Relaxed structures: NiAl2O4

In NiAl2O4, one Al atom in 16 was replaced by Zn, Ge or Sn. All runs used one cell of 56 atoms, in which the atoms and the lattice relaxed.

Zn substituting for Al in NiAl2O4 (Fd-3m), 1 in 16, spin-polarized, relaxed in r2SCAN (doubtful: the cells may be in different spin or electronic states, so their differences needn't come from the stated change):
{"group": "R-3m", "cell": {"a": 11.35, "c": 14.255}, "sites": [["Al", "9e", 0, 0.5, 0], ["Al", "18g", 0, 0.2505, 0.5], ["Al", "18h", 0.0832, 0.1664, 0.1698], ["Ni", "6c", 0, 0, 0.3741], ["Ni", "18h", 0.004, 0.502, 0.628], ["O", "6c", 0, 0, 0.2397], ["O", "18h", 0.0011, 0.5006, 0.2332], ["O", "18h", 0.0781, 0.1562, 0.9002], ["O", "18h", 0.0915, 0.1829, 0.4221], ["O", "36i", 0.0184, 0.2604, 0.2474], ["Zn", "3a", 0, 0, 0]]}

Zn substituting for Al in NiAl2O4 (Fd-3m), 1 in 16, spin-polarized, relaxed in PBEsol:
{"group": "R-3m", "cell": {"a": 11.389, "c": 14.112}, "sites": [["Al", "9e", 0, 0.5, 0], ["Al", "18g", 0, 0.2504, 0.5], ["Al", "18h", 0.0832, 0.1664, 0.1686], ["Ni", "6c", 0, 0, 0.3755], ["Ni", "18h", 0.0017, 0.5008, 0.6261], ["O", "6c", 0, 0, 0.2394], ["O", "18h", 0.0005, 0.5002, 0.2353], ["O", "18h", 0.0785, 0.1569, 0.9023], ["O", "18h", 0.092, 0.1841, 0.4216], ["O", "36i", 0.0184, 0.2603, 0.247], ["Zn", "3a", 0, 0, 0]]}

Ge substituting for Al in NiAl2O4 (Fd-3m), 1 in 16, spin-polarized, relaxed in r2SCAN (doubtful: the cells may be in different spin or electronic states, so their differences needn't come from the stated change):
{"group": "R-3m", "cell": {"a": 11.376, "c": 14.22}, "sites": [["Al", "9e", 0, 0.5, 0], ["Al", "18g", 0, 0.2506, 0.5], ["Al", "18h", 0.0839, 0.1677, 0.1687], ["Ge", "3a", 0, 0, 0], ["Ni", "6c", 0, 0, 0.3719], ["Ni", "18h", 0.0054, 0.5027, 0.3692], ["O", "6c", 0, 0, 0.2331], ["O", "18h", 0.0022, 0.5011, 0.7674], ["O", "18h", 0.0745, 0.1489, 0.9135], ["O", "18h", 0.094, 0.1881, 0.4209], ["O", "36i", 0.017, 0.2581, 0.2445]]}

Ge substituting for Al in NiAl2O4 (Fd-3m), 1 in 16, spin-polarized, relaxed in PBEsol:
{"group": "R-3m", "cell": {"a": 11.428, "c": 14.032}, "sites": [["Al", "9e", 0, 0.5, 0], ["Al", "18g", 0, 0.2496, 0.5], ["Al", "18h", 0.0841, 0.1682, 0.1684], ["Ge", "3a", 0, 0, 0], ["Ni", "6c", 0, 0, 0.3745], ["Ni", "18h", 0.0035, 0.5018, 0.3734], ["O", "6c", 0, 0, 0.2348], ["O", "18h", 0.0009, 0.5004, 0.7646], ["O", "18h", 0.0743, 0.1486, 0.913], ["O", "18h", 0.0928, 0.1855, 0.4211], ["O", "36i", 0.0184, 0.2591, 0.2452]]}

Sn substituting for Al in NiAl2O4 (Fd-3m), 1 in 16, spin-polarized, relaxed in r2SCAN (doubtful: the cells may be in different spin or electronic states, so their differences needn't come from the stated change):
{"group": "R-3m", "cell": {"a": 11.374, "c": 14.418}, "sites": [["Al", "9e", 0, 0.5, 0], ["Al", "18g", 0, 0.2497, 0.5], ["Al", "18h", 0.0845, 0.169, 0.1725], ["Ni", "6c", 0, 0, 0.3729], ["Ni", "18h", 0.0044, 0.5022, 0.3683], ["O", "6c", 0, 0, 0.2347], ["O", "18h", 0.0019, 0.501, 0.7685], ["O", "18h", 0.0778, 0.1555, 0.9045], ["O", "18h", 0.0925, 0.1849, 0.4221], ["O", "36i", 0.0184, 0.26, 0.2465], ["Sn", "3a", 0, 0, 0]]}

Sn substituting for Al in NiAl2O4 (Fd-3m), 1 in 16, spin-polarized, relaxed in PBEsol:
{"group": "R-3m", "cell": {"a": 11.406, "c": 14.27}, "sites": [["Al", "9e", 0, 0.5, 0], ["Al", "18g", 0, 0.2499, 0.5], ["Al", "18h", 0.0843, 0.1687, 0.173], ["Ni", "6c", 0, 0, 0.3756], ["Ni", "18h", 0.005, 0.5025, 0.3699], ["O", "6c", 0, 0, 0.238], ["O", "18h", 0.0015, 0.5007, 0.767], ["O", "18h", 0.0779, 0.1558, 0.9036], ["O", "18h", 0.0926, 0.1852, 0.4215], ["O", "36i", 0.0183, 0.2604, 0.2469], ["Sn", "3a", 0, 0, 0]]}
